Computed properties of Ge3Te4 (C2/m)

The starting structure is a calculated one from the Alexandria database (agm003290097).

Method
Structure relaxed by r2SCAN in our DFT code. Relaxed separately: PBEsol (our DFT code) and the machine-learned potential PET-OMat-S.

Computing times, on virtual CPUs of a shared AMD EPYC server
Method | k-points | One run
r2SCAN (our DFT code) | 9×6×9 | 2.6 min on 1 CPU
r2SCAN (GPAW) | 9×6×9 | not given
PBEsol (our DFT code) | 9×6×9 | 69 s on 1 CPU
r2SCAN+SOC (our DFT code) | 9×6×9 | 2 min on 4 CPUs
HSE06 (our DFT code) | 9×6×9 | 53 s on 16 CPUs
PET-OMat-S | n/a | under 1 s on 1 CPU
One run is the wall time to compute the 7-atom cell from scratch, at fixed geometry with those k-points, plus any analysis of its bands, orbitals and charges, which differs between methods.

The density of states is a broadened average over interpolated bands, and can be 20% or more from the value at the Fermi level itself.

Structure
data_Ge3Te4
_symmetry_space_group_name_H-M 'C2/m'
_symmetry_Int_Tables_number 12
_cell_length_a 15.624
_cell_length_b 3.998
_cell_length_c 7.112
_cell_angle_alpha 90
_cell_angle_beta 117.04
_cell_angle_gamma 90
loop_
_atom_site_label
_atom_site_fract_x
_atom_site_fract_y
_atom_site_fract_z
Ge1 0 0 0
Ge2 0.252 0 0.2782
Te1 0.1246 0 0.4587
Te2 0.3745 0 0.0419

Stability
At 0 K, PBEsol finds no imaginary vibration at the zone centre. In r2SCAN it is unstable against its elements.

Properties
Property | r2SCAN | PBEsol | PET-OMat-S
Formation energy (eV/atom) | 0.023 | −0.041 | −0.029
Volume per atom (Å³) | 28.27 | 26.97 | 28.93
Bulk modulus (GPa) | n/a | 42 | 36
Density of states at E_F (states/eV per atom) | 0.37 | 0.39 | n/a
Shear modulus (GPa) | n/a | 19 | 13
Debye temperature from elasticity (K) | n/a | 189 | 162
Highest phonon at Γ (cm⁻¹) | n/a | 205 | 192

It has no band gap in r2SCAN, and the states at the Fermi level are mainly Te p and Ge s. It has none in HSE06 either.